Relaxed structures: TiCl3

One point defect at a time was put into TiCl3: Ti vacancy; Ti interstitial; H interstitial. The perfect cell has 32 atoms. Its lattice was held, and the atoms relaxed.

A neutral Ti vacancy in TiCl3 (R-3), 32-atom cell, spin-polarized, relaxed in PBE+D3(BJ):
{"group": "R3", "cell": {"a": 11.911, "c": 17.611}, "sites": [["Cl", "9b", 0.0004, 0.6723, 0.0793], ["Cl", "9b", 0.0004, 0.8264, 0.9249], ["Cl", "9b", 0.0005, 0.1739, 0.0746], ["Cl", "9b", 0.0039, 0.838, 0.5861], ["Cl", "9b", 0.0041, 0.1658, 0.7482], ["Cl", "9b", 0.0058, 0.339, 0.5877], ["Cl", "9b", 0.1708, 0.4921, 0.0807], ["Cl", "9b", 0.1717, 0.6791, 0.9185], ["Ti", "3a", 0, 0, 0.6673], ["Ti", "9b", 0.0063, 0.5034, 0.3336], ["Ti", "9b", 0.1771, 0.8219, 0.9996]]}

A neutral Ti interstitial in TiCl3 (R-3), 32-atom cell, spin-polarized, relaxed in PBE+D3(BJ):
33
Lattice="-5.9553 3.4383 -5.8703 5.9553 3.4383 -5.8703 0 -6.8765 -5.8703" pbc="T T T"
Cl 1.002 1.809 -13.234
Cl 0.937 -1.714 -13.125
Cl -1.911 -0.024 -13.067
Ti -2.92 -1.858 -11.768
Ti 0.123 0.212 -11.774
Ti 0.004 3.507 -11.782
Ti 3.026 -1.624 -11.733
Cl 1.895 -3.384 -10.383
Cl -3.997 -0.06 -10.424
Cl 2.019 3.557 -10.438
Cl -3.904 -3.429 -10.321
Cl -0.971 -1.647 -10.308
Cl 4.931 -1.638 -10.302
Cl 1.992 0.059 -10.311
Cl -0.918 1.831 -10.341
Cl -0.95 5.227 -10.316
Cl -2.056 3.483 -7.587
Cl -1.995 0.115 -7.38
Cl 1.03 -5.057 -7.253
Cl -1.989 -3.384 -7.306
Cl 4.035 0.118 -7.326
Cl 0.98 1.821 -7.29
Cl 3.952 3.528 -7.309
Cl 0.878 -1.617 -7.248
Cl -4.882 1.768 -7.228
Ti -0.07 -3.372 -5.871
Ti -0.186 0.146 -5.89
Ti 3.152 1.816 -5.872
Ti -2.727 1.881 -5.9
Ti -0.361 3.364 -5.894
Cl 1.944 0.159 -4.602
Cl -0.947 -1.63 -4.447
Cl -0.985 1.764 -4.221

A neutral H interstitial in TiCl3 (R-3), 32-atom cell, spin-polarized, relaxed in PBE+D3(BJ):
33
Lattice="-5.9553 3.4383 -5.8703 5.9553 3.4383 -5.8703 0 -6.8765 -5.8703" pbc="T T T"
Cl -2.044 0.184 -13.267
Cl 1.164 -1.598 -13.218
Cl 0.912 1.699 -13.06
H -0.973 -1.666 -12.356
Ti -2.65 -1.618 -11.811
Ti -0.177 -0.188 -11.811
Ti 3.119 -1.616 -11.728
Ti 0.018 3.507 -11.718
Cl -3.806 -3.382 -10.391
Cl 2.08 -3.411 -10.432
Cl 1.934 -0.078 -10.399
Cl -3.914 -0.024 -10.413
Cl -0.945 1.701 -10.421
Cl 5.014 -1.656 -10.295
Cl 1.954 3.47 -10.275
Cl -0.991 5.121 -10.301
Cl -1.03 -1.569 -10.035
Cl -1.869 -3.46 -7.332
Cl 0.989 -1.685 -7.291
Cl 4.012 0.075 -7.315
Cl -4.934 1.655 -7.322
Cl 1.041 1.692 -7.289
Cl -2.086 3.375 -7.32
Cl 1.13 -5.056 -7.198
Cl -1.942 0.046 -7.184
Cl 3.972 3.448 -7.212
Ti 0.12 -0.022 -5.873
Ti 2.993 1.64 -5.882
Ti -0.003 -3.391 -5.848
Ti -3.075 1.686 -5.831
Cl -1.006 1.665 -4.524
Cl -0.907 -1.714 -4.435
Cl 1.992 0.058 -4.4
